Crystal record: Ni4BGe (P4/mmm)

Ni4BGe was derived from Pt4BSi (C2/m) by replacing Pt by Ni, then replacing Si by Ge.

Method
The geometry is from r2SCAN (our DFT code, 500 eV cutoff) under symmetry constraints. Values from the hybrid HSE06 (our DFT code), PBEsol (our DFT code) and the machine-learned potential PET-OMat-S follow a separate relaxation.

Computing times, on virtual CPUs of a shared AMD EPYC server
Method | k-points | One run
r2SCAN (our DFT code) | 11×11×7 | 45 s on 1 CPU
PBEsol (our DFT code) | 11×11×7 | 27 s on 1 CPU
M11-L (VASP) | 11×11×7 | not given
LAK (VASP) | 11×11×7 | not given
HSE06 (our DFT code) | 9×9×6 | 33 s on 4 CPUs
PET-OMat-S | n/a | under 1 s on 1 CPU
PBEsol+DMFT (w2dynamics) | 16×16×10 | not given
One run is the wall time to compute the 6-atom cell from scratch, at fixed geometry with those k-points, plus any analysis of its bands, orbitals and charges, which differs between methods. DMFT's k-points and times are for primitive cells, which can have fewer atoms, and one run covers its bands and all the iterations of its loop.

A machine-learned potential finds that this structure, once disturbed, distorts and gains at least 15 meV per atom. r2SCAN: This metal's shear constants change too much with the k-mesh or smearing to give. The properties listed below are for a state with no moment on Ni. HSE06 tends to make a metal's bands too wide and its moments too large, so a GGA is often nearer to measurement. The density of states is a broadened average over interpolated bands, and can be 20% or more from the value at the Fermi level itself.

Properties
Property | r2SCAN | HSE06 | PBEsol | PET-OMat-S
Formation energy (eV/atom) | −0.158 | −0.124 | −0.205 | −0.175
Volume per atom (Å³) | 11.21 | 11.13 | 11.13 | 11.47
Bulk modulus (GPa) | 197 | 196 | 200 | 181
Density of states at E_F (states/eV per atom) | 0.36 | 0.26 | 0.41 | n/a
Highest phonon at Γ (cm⁻¹) | n/a | 490 | 512 | 498

It has no band gap in r2SCAN, and the states at the Fermi level are mainly Ni d. It has none in HSE06 either. Dynamical mean-field theory (PBEsol+DMFT in w2dynamics; U = 8.5 eV and J = 0.93 eV on Ni d) describes the paramagnet at 600 K. Such results depend on U and J. The paramagnet is a Fermi liquid. It has a mass enhancement of 1.3 and no large unscreened d moment.

Stability
At 0 K, PBEsol finds no imaginary vibration at the zone centre.

Structure
The crystal is tetragonal (P4/mmm). Its primitive cell in POSCAR format:
Ni4BGe
1.0
2.4752 -2.4779 0.1158
2.4752 2.4779 0.1158
-0.256 0 5.4732
B Ge Ni
1 1 4
Direct
0.5 0.5 0.5
0 0 0
0 0.5 0.7149
0 0.5 0.2851
0.5 0 0.2851
0.5 0 0.7149